Relaxed structures from a DFT study of Be on Hf's site in HfO2 (Pca21)

They can include metastable forms and reference structures, such as a clean host or a free molecule. Learned potentials proposed many of the starting structures, and made any amorphous part.

A periodic cell (BeHf31O64, charge -2), relaxed in r2SCAN:
96
Lattice="10.4923 0 0 5.2462 -10.0601 0 5.2462 0 -10.1175" pbc="T T T"
Hf 13.324 -6.187 -10.1
Hf 18.566 -6.245 -10.089
Hf 15.932 -3.869 -10.094
Hf 10.669 -3.842 -10.109
Hf 13.311 -1.149 -10.104
Be 10.989 -7.901 -9.991
O 14.497 -9.872 -8.869
O 11.839 -0.222 -8.882
O 19.646 -9.927 -8.808
O 11.932 -5.202 -8.848
O 17.171 -5.248 -8.836
O 14.555 -4.877 -8.839
O 9.304 -4.844 -8.834
O 6.694 -0.292 -8.774
O 11.214 -7.809 -8.41
O 16.444 -7.908 -8.307
O 8.56 -7.184 -8.256
O 13.836 -7.224 -8.312
O 5.942 -2.883 -8.288
O 11.202 -2.865 -8.3
O 8.591 -2.21 -8.295
O 13.843 -2.244 -8.322
Hf 5.066 -1.121 -7.652
Hf 12.891 -8.918 -7.635
Hf 18.207 -8.931 -7.63
Hf 10.309 -6.197 -7.559
Hf 15.575 -6.235 -7.57
Hf 7.684 -3.858 -7.579
Hf 12.945 -3.858 -7.566
Hf 10.295 -1.179 -7.615
O 14.313 -9.875 -6.359
O 11.712 -0.208 -6.362
O 9.085 -9.859 -6.299
O 6.434 -5.223 -6.302
O 11.678 -5.214 -6.299
O 14.306 -4.861 -6.308
O 9.055 -4.844 -6.297
O 6.43 -0.171 -6.309
O 7.166 -7.893 -5.783
O 12.39 -7.877 -5.806
O 9.791 -7.205 -5.765
O 15.027 -7.211 -5.762
O 7.161 -2.858 -5.772
O 12.409 -2.863 -5.763
O 4.537 -2.178 -5.787
O 9.798 -2.171 -5.788
Hf 15.925 -8.907 -5.088
Hf 5.409 -3.847 -5.05
Hf 8.053 -1.175 -5.063
Hf 13.301 -1.177 -5.057
Hf 10.656 -8.895 -5.037
Hf 8.033 -6.231 -5.033
Hf 13.285 -6.223 -5.038
Hf 10.657 -3.84 -5.023
O 11.901 -0.164 -3.851
O 9.279 -9.893 -3.778
O 14.537 -9.866 -3.837
O 6.672 -5.216 -3.778
O 11.917 -5.223 -3.781
O 9.296 -4.868 -3.781
O 14.543 -4.857 -3.78
O 6.668 -0.202 -3.794
O 5.942 -7.886 -3.264
O 3.321 -2.194 -3.256
O 8.586 -2.213 -3.307
O 11.193 -7.892 -3.25
O 8.567 -7.227 -3.228
O 13.817 -7.206 -3.216
O 5.942 -2.857 -3.247
O 11.193 -2.866 -3.222
Hf 7.629 -8.926 -2.479
Hf 12.955 -8.92 -2.517
Hf 5.084 -6.221 -2.498
Hf 10.316 -6.221 -2.522
Hf 12.936 -3.864 -2.499
Hf 7.699 -3.843 -2.52
Hf 5.059 -1.178 -2.511
Hf 10.321 -1.139 -2.471
O 14.191 -10.041 -1.387
O 1.362 -0.372 -1.376
O 9.093 -9.832 -1.252
O 11.699 -5.251 -1.256
O 6.458 -5.205 -1.256
O 3.832 -4.855 -1.253
O 9.079 -4.839 -1.259
O 6.402 -0.174 -1.272
O 7.117 -7.853 -0.692
O 12.428 -7.909 -0.703
O 9.787 -7.198 -0.715
O 1.948 -2.926 -0.667
O 7.153 -2.846 -0.735
O 4.525 -2.173 -0.724
O 9.801 -2.214 -0.71
O 4.608 -7.169 -0.64
Hf 10.648 -8.901 -0.003
Hf 2.736 -1.142 -0.009

A periodic cell (BeHf31O64), relaxed in r2SCAN:
96
Lattice="10.4923 0 0 5.2462 -10.0601 0 5.2462 0 -10.1175" pbc="T T T"
Hf 13.279 -6.12 -10.079
Hf 10.641 -3.849 -10.103
Hf 15.882 -3.816 -10.102
Hf 18.353 -6.143 -10
Be 10.665 -8.88 -9.302
O 14.526 -9.855 -8.89
O 19.814 -9.778 -8.91
O 11.904 -0.153 -8.893
O 6.607 -0.055 -8.923
O 11.872 -5.211 -8.817
O 17.091 -5.167 -8.791
O 9.23 -4.786 -8.836
O 14.496 -4.812 -8.829
O 16.46 -7.819 -8.366
O 8.603 -7.176 -8.365
O 13.79 -7.183 -8.309
O 5.945 -2.806 -8.313
O 11.183 -2.842 -8.338
O 8.533 -2.115 -8.285
O 13.806 -2.129 -8.298
O 11.145 -7.912 -8.073
Hf 12.938 -8.871 -7.577
Hf 18.205 -8.878 -7.641
Hf 12.921 -3.817 -7.556
Hf 10.304 -1.158 -7.616
Hf 5.065 -1.121 -7.631
Hf 10.295 -6.16 -7.538
Hf 15.532 -6.193 -7.547
Hf 7.684 -3.794 -7.547
O 14.34 -9.867 -6.363
O 9.082 -9.848 -6.355
O 11.715 -0.18 -6.394
O 6.413 -5.193 -6.298
O 11.677 -5.2 -6.277
O 9.041 -4.844 -6.301
O 14.284 -4.832 -6.291
O 6.469 -0.198 -6.346
O 7.165 -7.866 -5.859
O 15.025 -7.194 -5.782
O 7.155 -2.852 -5.753
O 12.388 -2.842 -5.783
O 4.541 -2.162 -5.815
O 9.792 -2.179 -5.814
O 12.45 -7.909 -5.699
O 9.78 -7.181 -5.739
Hf 10.674 -8.878 -5.075
Hf 15.921 -8.901 -5.117
Hf 8.059 -1.163 -5.071
Hf 13.299 -1.173 -5.098
Hf 8.028 -6.23 -5.035
Hf 13.29 -6.208 -4.999
Hf 5.397 -3.825 -5.047
Hf 10.654 -3.831 -5.001
O 14.538 -9.862 -3.859
O 11.888 -0.187 -3.897
O 9.266 -9.886 -3.819
O 6.662 -5.218 -3.768
O 9.284 -4.863 -3.777
O 14.568 -4.857 -3.752
O 6.649 -0.208 -3.815
O 11.931 -5.222 -3.744
O 5.999 -7.888 -3.352
O 3.324 -2.209 -3.297
O 8.602 -2.213 -3.317
O 11.183 -7.887 -3.249
O 8.56 -7.232 -3.243
O 13.892 -7.225 -3.193
O 5.949 -2.852 -3.246
O 11.215 -2.875 -3.202
Hf 7.652 -8.983 -2.572
Hf 12.947 -8.911 -2.561
Hf 5.167 -6.23 -2.576
Hf 10.28 -6.229 -2.525
Hf 12.945 -3.86 -2.476
Hf 7.698 -3.821 -2.527
Hf 5.054 -1.173 -2.542
Hf 10.316 -1.123 -2.498
O 14.174 -10.03 -1.416
O 1.387 -0.391 -1.425
O 9.089 -9.836 -1.273
O 6.388 -0.167 -1.278
O 6.431 -5.211 -1.239
O 11.624 -5.231 -1.22
O 3.834 -5.15 -1.217
O 9.045 -4.818 -1.246
O 7.049 -7.809 -0.79
O 4.476 -2.235 -0.784
O 12.485 -7.865 -0.731
O 9.69 -7.215 -0.718
O 7.145 -2.834 -0.729
O 9.793 -2.172 -0.716
O 5.554 -7.825 -0.596
O 1.963 -2.951 -0.65
Hf 10.655 -8.878 -0.023
Hf 2.739 -1.123 -0.034
Hf 8.045 -1.137 -0.027

A periodic cell (BeHf31O64, charge +2), relaxed in r2SCAN:
96
Lattice="10.4923 0 0 5.2462 -10.0601 0 5.2462 0 -10.1175" pbc="T T T"
Hf 13.339 -6.061 -10.05
Hf 18.346 -6.151 -10.02
Be 10.835 -9.759 -9.912
O 11.069 -8.027 -9.891
O 19.971 -9.993 -9.037
O 14.591 -9.875 -8.872
O 9.226 -4.783 -8.857
O 11.876 -5.196 -8.823
O 17.101 -5.169 -8.81
O 14.515 -4.814 -8.838
O 6.717 -0.204 -8.835
O 11.977 -0.113 -8.848
O 11.272 -7.809 -8.46
O 16.501 -7.788 -8.379
O 8.665 -7.215 -8.423
O 11.197 -2.824 -8.364
O 13.86 -7.191 -8.294
O 5.943 -2.829 -8.323
O 13.81 -2.161 -8.287
O 8.589 -2.133 -8.295
Hf 13.027 -8.919 -7.607
Hf 18.214 -8.826 -7.596
Hf 10.258 -6.065 -7.559
Hf 7.671 -3.78 -7.569
Hf 5.081 -1.16 -7.591
Hf 10.357 -1.165 -7.577
Hf 15.55 -6.182 -7.533
Hf 12.919 -3.8 -7.546
O 9.078 -9.842 -6.39
O 14.344 -9.839 -6.344
O 6.432 -5.176 -6.307
O 11.643 -5.156 -6.293
O 9.043 -4.821 -6.33
O 14.278 -4.832 -6.313
O 6.465 -0.142 -6.34
O 11.703 -0.147 -6.317
O 12.344 -7.814 -5.928
O 9.736 -7.202 -5.859
O 7.129 -7.845 -5.827
O 7.128 -2.808 -5.794
O 12.369 -2.806 -5.782
O 9.773 -2.154 -5.803
O 4.506 -2.131 -5.772
O 15.017 -7.176 -5.738
Hf 10.645 -8.867 -5.089
Hf 8.023 -6.196 -5.058
Hf 13.232 -6.194 -5.055
Hf 5.393 -3.796 -5.076
Hf 8.036 -1.143 -5.07
Hf 13.27 -1.137 -5.069
Hf 15.897 -8.869 -5.045
Hf 10.642 -3.801 -4.999
O 14.51 -9.856 -3.847
O 9.243 -9.842 -3.819
O 6.635 -5.191 -3.81
O 11.905 -5.199 -3.769
O 9.266 -4.87 -3.8
O 14.503 -4.776 -3.808
O 6.627 -0.182 -3.815
O 11.882 -0.168 -3.772
O 11.188 -7.844 -3.329
O 13.853 -7.201 -3.259
O 5.937 -2.85 -3.252
O 3.29 -2.162 -3.262
O 8.585 -2.204 -3.321
O 5.935 -7.874 -3.178
O 8.52 -7.227 -3.247
O 11.198 -2.853 -3.205
Hf 5.104 -6.103 -2.694
Hf 12.925 -8.89 -2.56
Hf 5.037 -1.165 -2.552
Hf 7.652 -8.934 -2.523
Hf 10.285 -6.209 -2.542
Hf 7.692 -3.817 -2.537
Hf 12.921 -3.846 -2.509
Hf 10.271 -1.122 -2.507
O 14.149 -10.006 -1.405
O 9.008 -9.896 -1.273
O 6.428 -5.307 -1.254
O 9.063 -4.811 -1.267
O 6.349 -0.162 -1.261
O 3.839 -5.174 -1.248
O 11.629 -5.219 -1.238
O 1.126 -0.198 -1.175
O 12.457 -7.848 -0.766
O 9.671 -7.24 -0.762
O 4.491 -2.262 -0.792
O 1.941 -2.916 -0.685
O 7.147 -2.88 -0.738
O 9.765 -2.188 -0.747
O 7.168 -7.897 -0.449
Hf 10.665 -8.867 -0.001
Hf 5.42 -3.867 -0.006
Hf 10.631 -3.813 -0.003
Hf 2.803 -1.202 0.001
Hf 8.034 -1.155 -0.007

A periodic cell (BeHf31O64, charge -1, atomic moments summing to 0.8 μB), relaxed in r2SCAN:
96
Lattice="10.4923 0 0 5.2462 -10.0601 0 5.2462 0 -10.1175" pbc="T T T"
Hf 15.94 -3.859 -10.1
Hf 10.651 -3.829 -10.092
Hf 13.282 -6.098 -10.045
Be 9.918 -8.245 -9.318
O 14.509 -9.872 -8.886
O 19.755 -9.745 -8.916
O 11.878 -0.205 -8.885
O 17.182 -5.256 -8.825
O 11.927 -5.171 -8.792
O 9.299 -4.866 -8.837
O 14.558 -4.825 -8.821
O 6.713 -0.297 -8.777
O 8.673 -7.302 -8.395
O 11.147 -7.859 -8.299
O 16.448 -7.887 -8.321
O 13.813 -7.195 -8.302
O 5.949 -2.877 -8.292
O 11.221 -2.842 -8.304
O 8.608 -2.221 -8.319
O 13.842 -2.12 -8.305
Hf 5.112 -1.102 -7.671
Hf 12.878 -8.9 -7.642
Hf 18.16 -8.934 -7.609
Hf 15.567 -6.222 -7.559
Hf 7.689 -3.85 -7.572
Hf 10.282 -1.176 -7.613
Hf 10.359 -6.143 -7.526
Hf 12.971 -3.798 -7.546
O 9.083 -9.868 -6.356
O 14.302 -9.876 -6.368
O 11.698 -0.193 -6.378
O 6.429 -5.217 -6.294
O 11.695 -5.178 -6.281
O 14.306 -4.851 -6.296
O 9.056 -4.85 -6.307
O 6.429 -0.165 -6.309
O 7.162 -7.882 -5.824
O 12.402 -7.869 -5.788
O 9.786 -7.193 -5.787
O 15.032 -7.211 -5.77
O 7.166 -2.858 -5.774
O 12.408 -2.845 -5.764
O 4.554 -2.186 -5.811
O 9.795 -2.17 -5.798
Hf 10.666 -8.869 -5.058
Hf 15.911 -8.912 -5.086
Hf 8.05 -1.173 -5.059
Hf 13.324 -1.18 -5.086
Hf 8.032 -6.224 -5.033
Hf 13.304 -6.218 -5.018
Hf 5.409 -3.857 -5.032
Hf 10.659 -3.819 -5.005
O 11.902 -0.194 -3.893
O 9.295 -9.909 -3.821
O 14.543 -9.87 -3.844
O 11.927 -5.219 -3.77
O 9.303 -4.866 -3.785
O 14.571 -4.889 -3.758
O 6.67 -0.201 -3.795
O 6.691 -5.233 -3.748
O 5.979 -7.905 -3.264
O 11.205 -7.889 -3.265
O 8.617 -7.256 -3.302
O 3.346 -2.207 -3.283
O 8.604 -2.222 -3.307
O 13.84 -7.225 -3.213
O 5.965 -2.862 -3.245
O 11.21 -2.863 -3.214
Hf 7.697 -8.977 -2.575
Hf 10.32 -6.218 -2.55
Hf 12.956 -8.921 -2.526
Hf 12.958 -3.861 -2.504
Hf 7.707 -3.845 -2.52
Hf 5.081 -1.184 -2.53
Hf 10.346 -1.12 -2.473
Hf 5.09 -6.293 -2.432
O 14.198 -10.045 -1.405
O 1.395 -0.345 -1.394
O 9.129 -9.85 -1.286
O 9.074 -4.848 -1.256
O 6.42 -0.198 -1.271
O 11.681 -5.259 -1.249
O 6.437 -5.217 -1.205
O 3.827 -4.888 -1.247
O 7.42 -7.797 -0.846
O 12.374 -7.889 -0.731
O 9.735 -7.223 -0.719
O 1.956 -2.932 -0.673
O 7.166 -2.849 -0.722
O 4.525 -2.188 -0.747
O 9.814 -2.202 -0.703
O 4.567 -7.295 -0.589
Hf 10.661 -8.936 -0.013
Hf 13.296 -6.215 -0.009
Hf 8.071 -1.151 -0.022
Hf 2.737 -1.133 -0.03

A periodic cell (BeHf31O64, charge +1, atomic moments summing to 0.9 μB), relaxed in r2SCAN:
96
Lattice="10.4923 0 0 5.2462 -10.0601 0 5.2462 0 -10.1175" pbc="T T T"
Hf 13.328 -6.067 -10.073
Hf 15.893 -3.805 -10.114
Hf 18.343 -6.137 -10.017
Be 10.676 -9.039 -9.19
O 14.527 -9.849 -8.888
O 19.81 -9.82 -8.873
O 9.226 -4.783 -8.857
O 14.486 -4.812 -8.852
O 6.612 -0.101 -8.887
O 11.913 -0.144 -8.892
O 11.861 -5.217 -8.831
O 17.081 -5.168 -8.808
O 16.461 -7.819 -8.36
O 8.602 -7.182 -8.387
O 11.176 -2.841 -8.351
O 13.79 -7.181 -8.313
O 5.936 -2.825 -8.308
O 8.534 -2.11 -8.287
O 13.799 -2.143 -8.297
O 11.134 -7.917 -8.125
Hf 12.959 -8.878 -7.58
Hf 18.201 -8.875 -7.626
Hf 10.279 -6.146 -7.551
Hf 7.687 -3.789 -7.566
Hf 12.905 -3.814 -7.561
Hf 5.055 -1.166 -7.596
Hf 10.306 -1.16 -7.616
Hf 15.541 -6.192 -7.547
O 14.34 -9.85 -6.353
O 11.701 -0.169 -6.39
O 9.074 -9.85 -6.341
O 6.42 -5.189 -6.316
O 11.665 -5.191 -6.291
O 9.043 -4.841 -6.323
O 14.282 -4.829 -6.322
O 6.464 -0.185 -6.343
O 7.151 -7.863 -5.826
O 9.771 -7.188 -5.763
O 15.026 -7.178 -5.766
O 7.148 -2.84 -5.769
O 12.379 -2.837 -5.79
O 4.525 -2.159 -5.801
O 9.783 -2.171 -5.813
O 12.427 -7.889 -5.739
Hf 10.67 -8.881 -5.078
Hf 15.906 -8.891 -5.096
Hf 8.036 -6.221 -5.051
Hf 5.403 -3.819 -5.076
Hf 8.052 -1.157 -5.068
Hf 13.281 -1.172 -5.098
Hf 13.265 -6.189 -5.03
Hf 10.644 -3.822 -5.005
O 11.887 -0.172 -3.901
O 9.259 -9.876 -3.814
O 14.527 -9.859 -3.848
O 6.649 -5.21 -3.803
O 11.918 -5.21 -3.76
O 9.275 -4.864 -3.79
O 14.536 -4.811 -3.798
O 6.644 -0.201 -3.815
O 11.184 -7.879 -3.26
O 5.949 -2.86 -3.253
O 3.317 -2.186 -3.286
O 8.601 -2.204 -3.309
O 5.97 -7.9 -3.24
O 8.546 -7.225 -3.235
O 13.878 -7.206 -3.222
O 11.211 -2.861 -3.206
Hf 5.137 -6.147 -2.667
Hf 7.692 -9.009 -2.607
Hf 12.947 -8.899 -2.56
Hf 10.283 -6.224 -2.533
Hf 7.703 -3.813 -2.541
Hf 12.931 -3.842 -2.495
Hf 5.066 -1.179 -2.54
Hf 10.318 -1.107 -2.48
O 14.206 -9.98 -1.387
O 1.397 -0.371 -1.417
O 9.103 -9.83 -1.275
O 6.448 -5.28 -1.25
O 9.068 -4.789 -1.259
O 6.405 -0.174 -1.277
O 3.852 -5.166 -1.244
O 11.635 -5.226 -1.236
O 4.484 -2.234 -0.784
O 12.482 -7.858 -0.741
O 9.688 -7.205 -0.719
O 1.962 -2.948 -0.655
O 7.151 -2.853 -0.737
O 9.795 -2.152 -0.713
O 7.061 -7.916 -0.63
O 5.697 -7.965 -0.418
Hf 10.66 -8.879 -0.021
Hf 5.403 -3.856 0
Hf 2.745 -1.125 -0.038
Hf 8.048 -1.134 -0.027

A periodic cell (BeHf31O64, charge +2), relaxed in r2SCAN:
96
Lattice="10.4923 0 0 5.2462 -10.0601 0 5.2462 0 -10.1175" pbc="T T T"
Hf 13.305 -6.135 -10.087
Hf 10.652 -3.874 -10.11
Hf 15.877 -3.821 -10.113
Hf 18.384 -6.158 -9.986
O 19.931 -9.867 -9.034
O 14.653 -9.916 -8.907
O 11.98 -0.155 -8.886
O 11.857 -5.293 -8.798
O 17.112 -5.171 -8.796
O 9.213 -4.769 -8.832
O 14.506 -4.849 -8.828
O 6.766 -0.143 -8.831
O 16.569 -7.783 -8.433
O 13.861 -7.273 -8.401
O 8.8 -7.233 -8.391
O 11.225 -2.886 -8.337
O 5.976 -2.803 -8.338
O 8.606 -2.129 -8.283
O 13.85 -2.149 -8.319
Hf 13.142 -9.033 -7.675
Hf 18.273 -8.877 -7.671
Hf 5.153 -1.076 -7.675
Hf 15.565 -6.208 -7.556
Hf 7.684 -3.777 -7.565
Hf 12.958 -3.822 -7.576
Hf 10.4 -1.212 -7.59
Hf 10.247 -6.04 -7.449
O 11.475 -7.817 -7.226
O 14.406 -9.893 -6.359
O 9.14 -9.826 -6.408
O 11.777 -0.177 -6.375
O 6.427 -5.196 -6.296
O 9.063 -4.815 -6.299
O 14.333 -4.807 -6.298
O 6.544 -0.19 -6.322
O 11.72 -5.172 -6.244
O 12.345 -7.791 -5.995
O 7.159 -7.847 -5.913
O 14.959 -7.238 -5.828
O 7.187 -2.853 -5.758
O 12.419 -2.828 -5.803
O 9.827 -2.166 -5.775
O 4.575 -2.123 -5.813
O 9.743 -7.128 -5.649
Hf 10.621 -8.905 -5.098
Hf 15.959 -8.894 -5.117
Hf 5.437 -3.787 -5.055
Hf 8.06 -1.164 -5.062
Hf 13.332 -1.174 -5.113
Hf 8.006 -6.224 -5.01
Hf 13.349 -6.071 -4.99
Hf 10.681 -3.816 -4.98
O 14.546 -9.856 -3.856
O 9.279 -9.863 -3.837
O 9.297 -4.843 -3.766
O 14.578 -4.836 -3.769
O 6.657 -0.161 -3.832
O 11.914 -0.204 -3.833
O 6.665 -5.197 -3.75
O 11.965 -5.186 -3.73
O 6.03 -7.855 -3.407
O 11.255 -7.842 -3.346
O 13.909 -7.225 -3.275
O 5.978 -2.829 -3.253
O 3.337 -2.196 -3.299
O 8.596 -2.171 -3.274
O 8.561 -7.228 -3.217
O 11.245 -2.864 -3.207
Hf 7.66 -8.944 -2.555
Hf 12.96 -8.887 -2.58
Hf 5.189 -6.223 -2.578
Hf 10.333 -1.155 -2.566
Hf 10.308 -6.221 -2.543
Hf 12.98 -3.852 -2.453
Hf 7.714 -3.819 -2.506
Hf 5.06 -1.181 -2.543
O 9.022 -9.898 -1.286
O 14.304 -9.893 -1.347
O 6.43 -0.164 -1.298
O 3.836 -5.164 -1.222
O 6.444 -5.208 -1.239
O 11.644 -5.222 -1.211
O 9.066 -4.833 -1.239
O 1.128 -0.173 -1.242
O 12.513 -7.854 -0.768
O 6.985 -7.77 -0.81
O 9.701 -7.26 -0.775
O 4.488 -2.272 -0.803
O 9.784 -2.185 -0.771
O 5.488 -7.773 -0.714
O 1.936 -2.896 -0.686
O 7.154 -2.857 -0.702
Be 5.1 -9.397 -0.379
Hf 10.708 -8.876 -0.036
Hf 2.755 -1.163 -0.003
Hf 8.076 -1.167 -0.016

A periodic cell (BeHf31O64, charge -1, atomic moments summing to 0.9 μB), relaxed in r2SCAN:
96
Lattice="10.4923 0 0 5.2462 -10.0601 0 5.2462 0 -10.1175" pbc="T T T"
Hf 15.904 -8.885 -10.098
Hf 18.57 -6.194 -10.079
Hf 13.267 -6.127 -10.073
Hf 15.928 -3.855 -10.092
Hf 10.645 -3.805 -10.1
Hf 13.305 -1.145 -10.1
Be 10.658 -9.023 -9.123
O 11.913 -0.156 -8.854
O 14.507 -9.846 -8.842
O 19.815 -9.808 -8.83
O 11.891 -5.189 -8.81
O 17.158 -5.205 -8.82
O 9.288 -4.803 -8.821
O 14.531 -4.804 -8.814
O 6.598 -0.09 -8.846
O 16.432 -7.869 -8.283
O 8.569 -7.154 -8.254
O 13.799 -7.171 -8.281
O 5.948 -2.841 -8.277
O 11.197 -2.824 -8.293
O 8.542 -2.13 -8.272
O 13.817 -2.135 -8.253
O 11.165 -7.885 -8.172
Hf 18.196 -8.863 -7.578
Hf 15.567 -6.181 -7.558
Hf 7.695 -3.829 -7.557
Hf 10.302 -1.153 -7.581
Hf 12.954 -8.856 -7.547
Hf 10.31 -6.16 -7.534
Hf 12.935 -3.827 -7.542
Hf 5.067 -1.185 -7.542
O 9.071 -9.854 -6.301
O 14.326 -9.857 -6.316
O 6.436 -5.196 -6.293
O 11.692 -5.185 -6.282
O 9.062 -4.827 -6.29
O 14.311 -4.82 -6.288
O 6.455 -0.172 -6.3
O 11.698 -0.171 -6.343
O 7.167 -7.866 -5.784
O 15.028 -7.186 -5.771
O 7.155 -2.838 -5.755
O 9.791 -2.159 -5.784
O 12.43 -7.877 -5.719
O 9.798 -7.178 -5.738
O 12.407 -2.833 -5.748
O 4.542 -2.163 -5.746
Hf 15.916 -8.881 -5.062
Hf 10.666 -8.868 -5.027
Hf 8.042 -6.205 -5.013
Hf 13.299 -6.185 -5.006
Hf 5.418 -3.85 -5.005
Hf 10.661 -3.817 -4.997
Hf 8.052 -1.163 -5.031
Hf 13.285 -1.148 -5.033
O 9.285 -9.873 -3.777
O 14.54 -9.847 -3.804
O 6.696 -5.18 -3.764
O 11.919 -5.196 -3.76
O 14.551 -4.85 -3.753
O 9.303 -4.841 -3.766
O 6.668 -0.182 -3.773
O 11.893 -0.152 -3.842
O 5.97 -7.852 -3.287
O 8.597 -7.214 -3.251
O 8.596 -2.193 -3.283
O 11.196 -7.877 -3.224
O 13.828 -7.195 -3.208
O 5.949 -2.831 -3.216
O 11.199 -2.837 -3.203
O 3.325 -2.167 -3.234
Hf 7.65 -8.906 -2.498
Hf 12.96 -8.899 -2.505
Hf 5.089 -6.237 -2.46
Hf 10.317 -6.201 -2.513
Hf 7.705 -3.821 -2.505
Hf 12.943 -3.835 -2.479
Hf 5.067 -1.146 -2.501
Hf 10.335 -1.107 -2.444
O 14.188 -10.025 -1.355
O 1.364 -0.325 -1.353
O 9.097 -9.804 -1.237
O 6.436 -5.164 -1.225
O 11.693 -5.227 -1.239
O 3.833 -4.814 -1.226
O 9.067 -4.826 -1.241
O 6.404 -0.156 -1.243
O 7.222 -7.758 -0.806
O 12.419 -7.86 -0.694
O 4.545 -7.217 -0.711
O 9.767 -7.184 -0.683
O 7.157 -2.813 -0.703
O 9.798 -2.187 -0.675
O 4.509 -2.13 -0.699
O 1.939 -2.891 -0.648
Hf 2.735 -1.105 -0.012

A periodic cell (BeHf31O64, charge -2), relaxed in r2SCAN:
96
Lattice="10.4923 0 0 5.2462 -10.0601 0 5.2462 0 -10.1175" pbc="T T T"
Hf 15.927 -3.871 -10.111
Hf 10.636 -3.817 -10.093
Be 9.894 -8.263 -9.258
O 14.512 -9.89 -8.892
O 19.756 -9.758 -8.905
O 11.872 -0.215 -8.896
O 17.165 -5.266 -8.83
O 11.924 -5.21 -8.83
O 9.286 -4.87 -8.835
O 14.539 -4.836 -8.837
O 6.714 -0.31 -8.766
O 8.666 -7.316 -8.375
O 13.799 -7.246 -8.385
O 11.141 -7.881 -8.274
O 16.447 -7.897 -8.326
O 5.948 -2.888 -8.304
O 11.227 -2.864 -8.305
O 8.614 -2.24 -8.337
O 13.841 -2.135 -8.311
Hf 5.107 -1.128 -7.656
Hf 18.152 -8.956 -7.609
Hf 12.877 -8.915 -7.633
Hf 15.548 -6.222 -7.592
Hf 7.685 -3.862 -7.576
Hf 12.977 -3.842 -7.575
Hf 10.284 -1.193 -7.627
Hf 10.368 -6.141 -7.539
O 9.077 -9.891 -6.354
O 14.293 -9.911 -6.383
O 11.698 -0.22 -6.391
O 6.418 -5.237 -6.311
O 11.701 -5.185 -6.297
O 9.055 -4.863 -6.314
O 14.305 -4.886 -6.306
O 6.419 -0.173 -6.302
O 7.173 -7.896 -5.853
O 12.424 -7.882 -5.773
O 15.02 -7.252 -5.834
O 9.806 -7.202 -5.807
O 7.175 -2.869 -5.791
O 12.428 -2.865 -5.775
O 4.562 -2.213 -5.81
O 9.805 -2.19 -5.806
Hf 10.666 -8.869 -5.052
Hf 15.912 -8.937 -5.127
Hf 8.05 -1.194 -5.063
Hf 13.33 -1.201 -5.076
Hf 8.041 -6.235 -5.042
Hf 13.355 -6.237 -4.974
Hf 5.412 -3.895 -5.011
Hf 10.679 -3.833 -5.01
O 14.554 -9.889 -3.861
O 11.912 -0.205 -3.892
O 9.308 -9.917 -3.82
O 6.75 -5.212 -3.769
O 11.952 -5.236 -3.776
O 9.336 -4.875 -3.79
O 14.582 -4.886 -3.758
O 6.684 -0.206 -3.799
O 5.97 -7.917 -3.411
O 8.658 -7.286 -3.358
O 11.233 -7.885 -3.272
O 5.975 -2.837 -3.265
O 3.351 -2.209 -3.273
O 8.62 -2.225 -3.318
O 13.898 -7.242 -3.171
O 11.231 -2.877 -3.223
Hf 7.649 -8.925 -2.542
Hf 12.962 -8.927 -2.53
Hf 10.32 -6.234 -2.537
Hf 12.995 -3.897 -2.513
Hf 7.707 -3.84 -2.525
Hf 5.083 -1.174 -2.537
Hf 10.361 -1.138 -2.494
Hf 5.225 -6.475 -2.231
O 14.204 -10.057 -1.418
O 1.375 -0.336 -1.386
O 9.092 -9.813 -1.277
O 11.697 -5.25 -1.262
O 9.059 -4.856 -1.27
O 6.403 -0.174 -1.279
O 6.413 -5.094 -1.229
O 3.834 -4.926 -1.239
O 7.081 -7.557 -1.136
O 4.515 -2.173 -0.755
O 12.397 -7.905 -0.733
O 9.775 -7.196 -0.729
O 1.958 -2.939 -0.675
O 7.155 -2.803 -0.731
O 9.814 -2.214 -0.716
O 4.517 -7.319 -0.521
Hf 10.638 -8.893 -0.027
Hf 8.006 -6.203 -0.029
Hf 13.269 -6.22 -0.008
Hf 2.726 -1.133 -0.039
Hf 8.07 -1.147 -0.021
